Relaxed structures: TiCuAl

In TiCuAl, one Cu atom in 9 was replaced by Zn, Ag or Au. All runs used one cell of 27 atoms, in which the atoms and the lattice relaxed.

TiCuAl (I4mm), relaxed in r2SCAN+rVV10:
{"group": "I4mm", "cell": {"a": 2.839, "c": 10.549}, "sites": [["Al", "2a", 0, 0, 0.6788], ["Cu", "2a", 0, 0, 0.3252], ["Ti", "2a", 0, 0, 0.996]]}

TiCuAl (I4mm), relaxed in HSE06:
{"group": "I4mm", "cell": {"a": 2.837, "c": 10.76}, "sites": [["Al", "2a", 0, 0, 0.6759], ["Cu", "2a", 0, 0, 0.3255], ["Ti", "2a", 0, 0, 0.9986]]}

Zn substituting for Cu in TiCuAl (I4mm), 1 in 9, relaxed in r2SCAN:
{"group": "I4mm", "cell": {"a": 8.53, "c": 10.665}, "sites": [["Al", "2a", 0, 0, 0.6802], ["Al", "8c", 0.1685, 0.1685, 0.1762], ["Al", "8d", 0, 0.3337, 0.6789], ["Cu", "8c", 0.1672, 0.1672, 0.8251], ["Cu", "8d", 0, 0.3332, 0.3248], ["Ti", "2a", 0, 0, 0.9963], ["Ti", "8c", 0.1671, 0.1671, 0.4977], ["Ti", "8d", 0, 0.3337, 0.9959], ["Zn", "2a", 0, 0, 0.3293]]}

Zn substituting for Cu in TiCuAl (I4mm), 1 in 9, relaxed in PBEsol:
{"group": "I4mm", "cell": {"a": 8.482, "c": 10.636}, "sites": [["Al", "2a", 0, 0, 0.6796], ["Al", "8c", 0.1685, 0.1685, 0.1756], ["Al", "8d", 0, 0.3336, 0.6784], ["Cu", "8c", 0.1672, 0.1672, 0.826], ["Cu", "8d", 0, 0.3333, 0.3257], ["Ti", "2a", 0, 0, 0.996], ["Ti", "8c", 0.1671, 0.1671, 0.4974], ["Ti", "8d", 0, 0.3337, 0.9956], ["Zn", "2a", 0, 0, 0.33]]}

Zn substituting for Cu in TiCuAl (I4mm), 1 in 9, relaxed in r2SCAN+rVV10:
{"group": "I4mm", "cell": {"a": 8.51, "c": 10.635}, "sites": [["Al", "2a", 0, 0, 0.6802], ["Al", "8c", 0.1685, 0.1685, 0.1763], ["Al", "8d", 0, 0.3337, 0.679], ["Cu", "8c", 0.1672, 0.1672, 0.8252], ["Cu", "8d", 0, 0.3332, 0.3249], ["Ti", "2a", 0, 0, 0.9961], ["Ti", "8c", 0.1671, 0.1671, 0.4975], ["Ti", "8d", 0, 0.3337, 0.9957], ["Zn", "2a", 0, 0, 0.3292]]}

Zn substituting for Cu in TiCuAl (I4mm), 1 in 9, relaxed in HSE06:
{"group": "I4mm", "cell": {"a": 8.502, "c": 10.863}, "sites": [["Al", "2a", 0, 0, 0.6775], ["Al", "8c", 0.1682, 0.1682, 0.173], ["Al", "8d", 0, 0.334, 0.6761], ["Cu", "8c", 0.1673, 0.1673, 0.8252], ["Cu", "8d", 0, 0.333, 0.3251], ["Ti", "2a", 0, 0, 0.9984], ["Ti", "8c", 0.1669, 0.1669, 0.5005], ["Ti", "8d", 0, 0.3338, 0.9984], ["Zn", "2a", 0, 0, 0.331]]}

Ag substituting for Cu in TiCuAl (I4mm), 1 in 9, relaxed in r2SCAN:
{"group": "I4mm", "cell": {"a": 8.557, "c": 10.699}, "sites": [["Ag", "2a", 0, 0, 0.322], ["Al", "2a", 0, 0, 0.6775], ["Al", "8c", 0.171, 0.171, 0.1757], ["Al", "8d", 0, 0.3331, 0.6785], ["Cu", "8c", 0.1656, 0.1656, 0.8256], ["Cu", "8d", 0, 0.336, 0.3255], ["Ti", "2a", 0, 0, 0.9982], ["Ti", "8c", 0.1685, 0.1685, 0.4987], ["Ti", "8d", 0, 0.3333, 0.9966]]}

Ag substituting for Cu in TiCuAl (I4mm), 1 in 9, relaxed in PBEsol:
{"group": "I4mm", "cell": {"a": 8.51, "c": 10.663}, "sites": [["Ag", "2a", 0, 0, 0.3223], ["Al", "2a", 0, 0, 0.6771], ["Al", "8c", 0.1709, 0.1709, 0.1752], ["Al", "8d", 0, 0.3332, 0.6781], ["Cu", "8c", 0.1656, 0.1656, 0.8265], ["Cu", "8d", 0, 0.3356, 0.3265], ["Ti", "2a", 0, 0, 0.998], ["Ti", "8c", 0.1685, 0.1685, 0.4983], ["Ti", "8d", 0, 0.3334, 0.9961]]}

Ag substituting for Cu in TiCuAl (I4mm), 1 in 9, relaxed in r2SCAN+rVV10:
{"group": "I4mm", "cell": {"a": 8.537, "c": 10.667}, "sites": [["Ag", "2a", 0, 0, 0.3221], ["Al", "2a", 0, 0, 0.6776], ["Al", "8c", 0.171, 0.171, 0.1758], ["Al", "8d", 0, 0.3331, 0.6786], ["Cu", "8c", 0.1656, 0.1656, 0.8257], ["Cu", "8d", 0, 0.3358, 0.3256], ["Ti", "2a", 0, 0, 0.998], ["Ti", "8c", 0.1685, 0.1685, 0.4985], ["Ti", "8d", 0, 0.3333, 0.9964]]}

Ag substituting for Cu in TiCuAl (I4mm), 1 in 9, relaxed in HSE06:
{"group": "I4mm", "cell": {"a": 8.527, "c": 10.89}, "sites": [["Ag", "2a", 0, 0, 0.3227], ["Al", "2a", 0, 0, 0.6753], ["Al", "8c", 0.1702, 0.1702, 0.1726], ["Al", "8d", 0, 0.3334, 0.6756], ["Cu", "8c", 0.1661, 0.1661, 0.8259], ["Cu", "8d", 0, 0.3358, 0.3261], ["Ti", "2a", 0, 0, 0.0006], ["Ti", "8c", 0.1679, 0.1679, 0.5013], ["Ti", "8d", 0, 0.3334, 0.9989]]}

Au substituting for Cu in TiCuAl (I4mm), 1 in 9, relaxed in r2SCAN:
{"group": "I4mm", "cell": {"a": 8.56, "c": 10.694}, "sites": [["Al", "2a", 0, 0, 0.6787], ["Al", "8c", 0.171, 0.171, 0.1757], ["Al", "8d", 0, 0.3331, 0.6784], ["Au", "2a", 0, 0, 0.3229], ["Cu", "8c", 0.1657, 0.1657, 0.8257], ["Cu", "8d", 0, 0.3368, 0.3254], ["Ti", "2a", 0, 0, 0.9992], ["Ti", "8c", 0.1681, 0.1681, 0.4984], ["Ti", "8d", 0, 0.3334, 0.9962]]}

Au substituting for Cu in TiCuAl (I4mm), 1 in 9, relaxed in PBEsol:
{"group": "I4mm", "cell": {"a": 8.514, "c": 10.657}, "sites": [["Al", "2a", 0, 0, 0.6779], ["Al", "8c", 0.1711, 0.1711, 0.1751], ["Al", "8d", 0, 0.3332, 0.678], ["Au", "2a", 0, 0, 0.3232], ["Cu", "8c", 0.1656, 0.1656, 0.8266], ["Cu", "8d", 0, 0.3363, 0.3264], ["Ti", "2a", 0, 0, 0.9991], ["Ti", "8c", 0.1682, 0.1682, 0.498], ["Ti", "8d", 0, 0.3334, 0.9958]]}

Au substituting for Cu in TiCuAl (I4mm), 1 in 9, relaxed in r2SCAN+rVV10:
{"group": "I4mm", "cell": {"a": 8.539, "c": 10.663}, "sites": [["Al", "2a", 0, 0, 0.6788], ["Al", "8c", 0.171, 0.171, 0.1757], ["Al", "8d", 0, 0.3331, 0.6785], ["Au", "2a", 0, 0, 0.3229], ["Cu", "8c", 0.1658, 0.1658, 0.8258], ["Cu", "8d", 0, 0.3365, 0.3255], ["Ti", "2a", 0, 0, 0.9991], ["Ti", "8c", 0.1681, 0.1681, 0.4982], ["Ti", "8d", 0, 0.3334, 0.996]]}

Au substituting for Cu in TiCuAl (I4mm), 1 in 9, relaxed in HSE06:
{"group": "I4mm", "cell": {"a": 8.531, "c": 10.87}, "sites": [["Al", "2a", 0, 0, 0.6761], ["Al", "8c", 0.17, 0.17, 0.173], ["Al", "8d", 0, 0.3335, 0.6755], ["Au", "2a", 0, 0, 0.3237], ["Cu", "8c", 0.1659, 0.1659, 0.8259], ["Cu", "8d", 0, 0.3362, 0.3262], ["Ti", "2a", 0, 0, 0.0018], ["Ti", "8c", 0.1676, 0.1676, 0.5007], ["Ti", "8d", 0, 0.3332, 0.9983]]}
